Relaxed structures: TiPt2S6

Hydrostatic pressure was applied to TiPt2S6. The atoms and the lattice relaxed at each pressure.

TiPt2S6 (R-3), at 1.5 GPa, relaxed in HSE06+D3 (VASP):
{"group": "R-3", "cell": {"a": 5.955, "c": 16.249}, "sites": [["Pt", "6c", 0, 0, 0.1661], ["S", "18f", 0.0017, 0.6619, 0.4184], ["Ti", "3b", 0, 0, 0.5]]}

TiPt2S6 (R-3), at 1.5 GPa, relaxed in rev-vdW-DF2 (VASP):
{"group": "R-3", "cell": {"a": 6.011, "c": 15.796}, "sites": [["Pt", "6c", 0, 0, 0.1658], ["S", "18f", 0.0023, 0.3387, 0.4147], ["Ti", "3b", 0, 0, 0.5]]}

TiPt2S6 (R-3), at 1.5 GPa, relaxed in r2SCAN+D3(BJ) (VASP):
{"group": "R-3", "cell": {"a": 5.985, "c": 16.084}, "sites": [["Pt", "6c", 0, 0, 0.1659], ["S", "18f", 0.0021, 0.6621, 0.4169], ["Ti", "3b", 0, 0, 0.5]]}

TiPt2S6 (R-3), at 3 GPa, relaxed in HSE06+D3 (VASP):
{"group": "R-3", "cell": {"a": 5.94, "c": 15.76}, "sites": [["Pt", "6c", 0, 0, 0.1659], ["S", "18f", 0.0022, 0.6627, 0.416], ["Ti", "3b", 0, 0, 0.5]]}

TiPt2S6 (R-3), at 3 GPa, relaxed in rev-vdW-DF2 (VASP):
{"group": "R-3", "cell": {"a": 5.995, "c": 15.407}, "sites": [["Pt", "6c", 0, 0, 0.1657], ["S", "18f", 0.0023, 0.3308, 0.746], ["Ti", "3b", 0, 0, 0.5]]}

TiPt2S6 (R-3), at 3 GPa, relaxed in r2SCAN+D3(BJ) (VASP):
{"group": "R-3", "cell": {"a": 5.969, "c": 15.691}, "sites": [["Pt", "6c", 0, 0, 0.1658], ["S", "18f", 0.0024, 0.3396, 0.4149], ["Ti", "3b", 0, 0, 0.5]]}

TiPt2S6 (R-3), at 6 GPa, relaxed in HSE06+D3 (VASP):
{"group": "R-3", "cell": {"a": 5.914, "c": 15.114}, "sites": [["Pt", "6c", 0, 0, 0.1657], ["S", "18f", 0.0027, 0.3306, 0.7459], ["Ti", "3b", 0, 0, 0.5]]}

TiPt2S6 (R-3), at 6 GPa, relaxed in rev-vdW-DF2 (VASP):
{"group": "R-3", "cell": {"a": 5.965, "c": 14.867}, "sites": [["Pt", "6c", 0, 0, 0.1656], ["S", "18f", 0.001, 0.6704, 0.7429], ["Ti", "3b", 0, 0, 0.5]]}

TiPt2S6 (R-3), at 6 GPa, relaxed in r2SCAN+D3(BJ) (VASP):
{"group": "R-3", "cell": {"a": 5.941, "c": 15.125}, "sites": [["Pt", "6c", 0, 0, 0.1656], ["S", "18f", 0.0027, 0.3306, 0.7453], ["Ti", "3b", 0, 0, 0.5]]}
